Relaxed structures: SrTiO3

In SrTiO3, every Sr atom was replaced by Mg, Ca or Pb. Each began in the structure of SrTiO3, and the atoms and the lattice relaxed within its symmetry.

CaTiO3 (R3m), held on the lattice of SrTiO3, relaxed in PBEsol (VASP):
{"group": "R3m", "cell": {"a": 5.511, "c": 6.755}, "sites": [["Ca", "3a", 0, 0, 0.0324], ["O", "9b", 0.0062, 0.5031, 0.9773], ["Ti", "3a", 0, 0, 0.5069]]}
